Relaxed structures: ScInO3

In ScInO3, every Sc atom was replaced by Al or Ga. Each began in the structure of ScInO3, and the atoms and the lattice relaxed within its symmetry.

AlInO3 (P63/mmc), held on the lattice of ScInO3, relaxed in PBEsol (VASP):
{"group": "P6_3/mmc", "cell": {"a": 3.431, "c": 12.535}, "sites": [["Al", "2d", "1/3", "2/3", 0.75], ["In", "2a", 0, 0, 0], ["O", "2b", 0, 0, 0.25], ["O", "4f", "1/3", "2/3", 0.5907]]}
